Relaxed structures: In3Ga5N8

Biaxial strain was applied to In3Ga5N8 in the (001) plane. Positive strain is tensile. Indices refer to the conventional cell of the ordered crystal (Pm). The atoms and the rest of the lattice relaxed, so that the only stress is the imposed one.

In3Ga5N8 (Pm), relaxed in PW91 (SIESTA):
{"group": "Pm", "cell": {"a": 5.465, "b": 6.732, "c": 5.852, "beta": 90.07}, "sites": [["Ga", "1a", 0.0015, 0, 0.3247], ["Ga", "2c", 0.5019, 0.2442, 0.1635], ["Ga", "2c", 0, 0.2437, 0.8398], ["In", "1a", 0.5011, 0, 0.6636], ["In", "1b", 0.0031, 0.5, 0.3265], ["In", "1b", 0.5018, 0.5, 0.6751], ["N", "1a", 0.0978, 0, 0.6581], ["N", "1a", 0.6354, 0, 0.3139], ["N", "1b", 0.1008, 0.5, 0.6923], ["N", "1b", 0.5991, 0.5, 0.3137], ["N", "2c", 0.1369, 0.2315, 0.1562], ["N", "2c", 0.6409, 0.2472, 0.8566]]}

In3Ga5N8 (Pm), +0.5% biaxial strain in the (001) plane, relaxed in PBEsol (VASP):
{"group": "Pm", "cell": {"a": 5.405, "b": 6.646, "c": 5.731, "beta": 90.09}, "sites": [["Ga", "1a", 0.0013, 0, 0.325], ["Ga", "2c", 0.5016, 0.2445, 0.1638], ["Ga", "2c", 0.9995, 0.2441, 0.8394], ["In", "1a", 0.5001, 0, 0.664], ["In", "1b", 0.0021, 0.5, 0.3264], ["In", "1b", 0.5006, 0.5, 0.6751], ["N", "1a", 0.0984, 0, 0.6592], ["N", "1a", 0.6361, 0, 0.3132], ["N", "1b", 0.1014, 0.5, 0.6928], ["N", "1b", 0.6001, 0.5, 0.3129], ["N", "2c", 0.1374, 0.2318, 0.1571], ["N", "2c", 0.6414, 0.2474, 0.8554]]}

In3Ga5N8 (Pm), +0.5% biaxial strain in the (001) plane, relaxed in PW91 (SIESTA):
{"group": "Pm", "cell": {"a": 5.493, "b": 6.766, "c": 5.832, "beta": 90.07}, "sites": [["Ga", "1a", 0.0014, 0, 0.3247], ["Ga", "2c", 0.5017, 0.2441, 0.1637], ["Ga", "2c", 0.9996, 0.2437, 0.8396], ["In", "1a", 0.5007, 0, 0.6642], ["In", "1b", 0.0024, 0.5, 0.3261], ["In", "1b", 0.5011, 0.5, 0.6755], ["N", "1a", 0.0983, 0, 0.6589], ["N", "1a", 0.6358, 0, 0.3133], ["N", "1b", 0.1011, 0.5, 0.693], ["N", "1b", 0.5996, 0.5, 0.3128], ["N", "2c", 0.1372, 0.2315, 0.1569], ["N", "2c", 0.6412, 0.2473, 0.8556]]}

In3Ga5N8 (Pm), +1% biaxial strain in the (001) plane, relaxed in PBEsol (VASP):
{"group": "Pm", "cell": {"a": 5.432, "b": 6.679, "c": 5.71, "beta": 90.09}, "sites": [["Ga", "1a", 0.0012, 0, 0.3249], ["Ga", "2c", 0.5015, 0.2445, 0.164], ["Ga", "2c", 0.9991, 0.2441, 0.8392], ["In", "1a", 0.4996, 0, 0.6645], ["In", "1b", 0.0015, 0.5, 0.3259], ["In", "1b", 0.4999, 0.5, 0.6756], ["N", "1a", 0.0988, 0, 0.66], ["N", "1a", 0.6364, 0, 0.3125], ["N", "1b", 0.1018, 0.5, 0.6936], ["N", "1b", 0.6005, 0.5, 0.3121], ["N", "2c", 0.1378, 0.2318, 0.1579], ["N", "2c", 0.6417, 0.2475, 0.8544]]}

In3Ga5N8 (Pm), +1% biaxial strain in the (001) plane, relaxed in PW91 (SIESTA):
{"group": "Pm", "cell": {"a": 5.52, "b": 6.8, "c": 5.812, "beta": 90.08}, "sites": [["Ga", "1a", 0.0013, 0, 0.3246], ["Ga", "2c", 0.5016, 0.2442, 0.1638], ["Ga", "2c", 0.9993, 0.2439, 0.8395], ["In", "1a", 0.5003, 0, 0.6646], ["In", "1b", 0.0018, 0.5, 0.3257], ["In", "1b", 0.5005, 0.5, 0.6759], ["N", "1a", 0.0987, 0, 0.6597], ["N", "1a", 0.6361, 0, 0.3125], ["N", "1b", 0.1015, 0.5, 0.6938], ["N", "1b", 0.6, 0.5, 0.3121], ["N", "2c", 0.1375, 0.2316, 0.1577], ["N", "2c", 0.6415, 0.2474, 0.8546]]}

In3Ga5N8 (Pm), +1.5% biaxial strain in the (001) plane, relaxed in PBEsol (VASP):
{"group": "Pm", "cell": {"a": 5.459, "b": 6.712, "c": 5.69, "beta": 90.08}, "sites": [["Ga", "1a", 0.001, 0, 0.3249], ["Ga", "2c", 0.5014, 0.2445, 0.1641], ["Ga", "2c", 0.9987, 0.2441, 0.839], ["In", "1a", 0.4991, 0, 0.6651], ["In", "1b", 0.001, 0.5, 0.3254], ["In", "1b", 0.4993, 0.5, 0.676], ["N", "1a", 0.0992, 0, 0.6608], ["N", "1a", 0.6367, 0, 0.3118], ["N", "1b", 0.1022, 0.5, 0.6944], ["N", "1b", 0.6009, 0.5, 0.3113], ["N", "2c", 0.1381, 0.2318, 0.1586], ["N", "2c", 0.6421, 0.2476, 0.8534]]}

In3Ga5N8 (Pm), +1.5% biaxial strain in the (001) plane, relaxed in PW91 (SIESTA):
{"group": "Pm", "cell": {"a": 5.547, "b": 6.833, "c": 5.793, "beta": 90.07}, "sites": [["Ga", "1a", 0.0012, 0, 0.3247], ["Ga", "2c", 0.5015, 0.2442, 0.1639], ["Ga", "2c", 0.9989, 0.2439, 0.8394], ["In", "1a", 0.4998, 0, 0.665], ["In", "1b", 0.0014, 0.5, 0.3253], ["In", "1b", 0.4999, 0.5, 0.6764], ["N", "1a", 0.099, 0, 0.6605], ["N", "1a", 0.6363, 0, 0.3118], ["N", "1b", 0.1019, 0.5, 0.6945], ["N", "1b", 0.6004, 0.5, 0.3113], ["N", "2c", 0.1378, 0.2316, 0.1584], ["N", "2c", 0.6418, 0.2475, 0.8536]]}

In3Ga5N8 (Pm), +1.5% biaxial strain in the (001) plane, other dimensions held, relaxed in PBEsol (VASP):
{"group": "Pm", "cell": {"a": 5.459, "b": 6.712, "c": 5.752, "beta": 90.09}, "sites": [["Ga", "1a", 0.0013, 0, 0.3249], ["Ga", "2c", 0.5016, 0.2445, 0.1636], ["Ga", "2c", 0.9989, 0.2442, 0.8395], ["In", "1a", 0.5002, 0, 0.6645], ["In", "1b", 0.0018, 0.5, 0.3263], ["In", "1b", 0.5003, 0.5, 0.6754], ["N", "1a", 0.0989, 0, 0.66], ["N", "1a", 0.6361, 0, 0.3127], ["N", "1b", 0.102, 0.5, 0.6934], ["N", "1b", 0.6006, 0.5, 0.3124], ["N", "2c", 0.1375, 0.2319, 0.1577], ["N", "2c", 0.6414, 0.2475, 0.8545]]}

In3Ga5N8 (Pm), +1.5% biaxial strain in the (001) plane, other dimensions held, relaxed in PW91 (SIESTA):
{"group": "Pm", "cell": {"a": 5.547, "b": 6.833, "c": 5.852, "beta": 90.07}, "sites": [["Ga", "1a", 0.0014, 0, 0.3245], ["Ga", "2c", 0.5018, 0.2443, 0.1634], ["Ga", "2c", 0.9991, 0.244, 0.8398], ["In", "1a", 0.5006, 0, 0.6646], ["In", "1b", 0.0021, 0.5, 0.3261], ["In", "1b", 0.5007, 0.5, 0.6759], ["N", "1a", 0.0987, 0, 0.6597], ["N", "1a", 0.6358, 0, 0.3126], ["N", "1b", 0.1017, 0.5, 0.6936], ["N", "1b", 0.6001, 0.5, 0.3123], ["N", "2c", 0.1373, 0.2317, 0.1575], ["N", "2c", 0.6412, 0.2475, 0.8546]]}
